Monoclinic NiSi2P3 from first principles

This crystal was derived from NiSi2P3 (Imm2) by rearranging the Si and Ni atoms into a pattern of space group Cc.

Structure relaxed by r2SCAN in the program VASP. Relaxed separately: the machine-learned potential MACE-MPA-0 and BEEF-vdW (VASP).

Computing times, on virtual CPUs of a shared Intel Xeon server
Method | k-points | One run
r2SCAN (VASP) | 6×5×6 | not given
r2SCAN (GPAW) | 6×5×6 | 7.6 min on 8 CPUs
BEEF-vdW (VASP) | 6×5×6 | not given
r2SCAN+rVV10 (VASP) | 6×5×6 | not given
MACE-MPA-0 | n/a | under 1 s on 1 CPU
PBEsol+DMFT (w2dynamics) | 6×6×6 | not given
One run is the wall time to compute the 12-atom cell from scratch, at fixed geometry with those k-points, plus any analysis of its bands, orbitals and charges, which differs between methods. DMFT's k-points and times are for primitive cells, which can have fewer atoms, and one run covers its bands and all the iterations of its loop.

The properties listed below are for a state with no moment on Ni. The formation energy's elemental references include orthorhombic P. BEEF-vdW is a GGA with nonlocal correlation for dispersion forces, fitted with surface chemistry in mind. The density of states is a broadened average over interpolated bands, and can be 20% or more from the value at the Fermi level itself.

Property | r2SCAN | MACE-MPA-0 | BEEF-vdW
Formation energy (eV/atom) | −0.299 | −0.292 | −0.236
Volume per atom (Å³) | 17.12 | 17.20 | 17.60
Bulk modulus (GPa) | n/a | 98 | n/a
Density of states within 0.4 eV of E_F (states/eV per atom) | 0.35 | n/a | 0.40

It has no band gap in r2SCAN, and the states at the Fermi level are mainly Ni d. The hybrid HSE06 in the program VASP has no result, as it failed a test of convergence. The hybrid M06-SX in the program VASP has no result, as it failed a test of convergence. Dynamical mean-field theory (PBEsol+DMFT in w2dynamics; U = 8.5 eV and J = 0.93 eV on Ni d; a static U of 2 eV on P p) describes the paramagnet at 600 K. Such results depend on U and J, and some true Mott insulators stay metals. The paramagnet is a Fermi liquid. It has a mass enhancement of 1.3 and no large unscreened d moment.

A sample of this composition has been made, with a cell that fits Imm2 (quoted by Wikipedia (n.d.)).

At 0 K, MACE-MPA-0 finds no imaginary vibration at the zone centre. In r2SCAN another ordering, of space group Cm, lies 22 meV/atom lower.

Monoclinic, Cc (No. 9), with a = 6.396 Å, b = 10.972 Å, c = 6.208 Å, β = 109.4°
Si 4a (0.406, 0.2470, 0.009), 4a (0.422, 0.5831, 0.009)
Ni 4a (0.410, 0.0815, 0.509)
P 4a (0.291, 0.0776, 0.138), 4a (0.271, 0.4176, 0.123), 4a (0.284, 0.2452, 0.618)